Crystal record: Ta2W2S7Se (P3m1)

Ta2W2S7Se was built from Ta2Mo2S7Se (P3m1; itself made from MoS2 by substitution) by replacing Mo by W.

The geometry is from PBE+D3(BJ) (GPAW, 500 eV cutoff) under symmetry constraints.

Computing times, on virtual CPUs of a shared server
Method | k-points | One run
PBE+D3(BJ) (GPAW) | 11×11×1 | 74 s on 8 CPUs
One run is the wall time to compute the 12-atom cell from scratch, at fixed geometry with those k-points, plus any analysis of its bands, orbitals and charges, which differs between methods.

The density of states is a broadened average over interpolated bands, and can be 20% or more from the value at the Fermi level itself. The formation energy's elemental references include the S8 molecule.

The crystal is trigonal, P3m1 (No. 156), with a = 3.243 Å, c = 24.238 Å. Its sites are S 1c (2/3, 1/3, 0.3105), 1b (1/3, 2/3, 0.1920), 1c (2/3, 1/3, 0.4415), 1c (2/3, 1/3, 0.8090), 1b (1/3, 2/3, 0.6903), 1c (2/3, 1/3, 0.9364), 1b (1/3, 2/3, 0.5593); Se 1b (1/3, 2/3, 0.0585); W 1c (2/3, 1/3, 0.1290), 1b (1/3, 2/3, 0.8728); Ta 1b (1/3, 2/3, 0.3761), 1c (2/3, 1/3, 0.6246).

Property | PBE+D3(BJ)
Formation energy (eV/atom) | −1.011
Volume per atom (Å³) | 18.40
Density of states within 0.4 eV of E_F (states/eV per atom) | 0.32

It has no band gap in PBE+D3(BJ), and the states at the Fermi level are mainly Ta d and S p.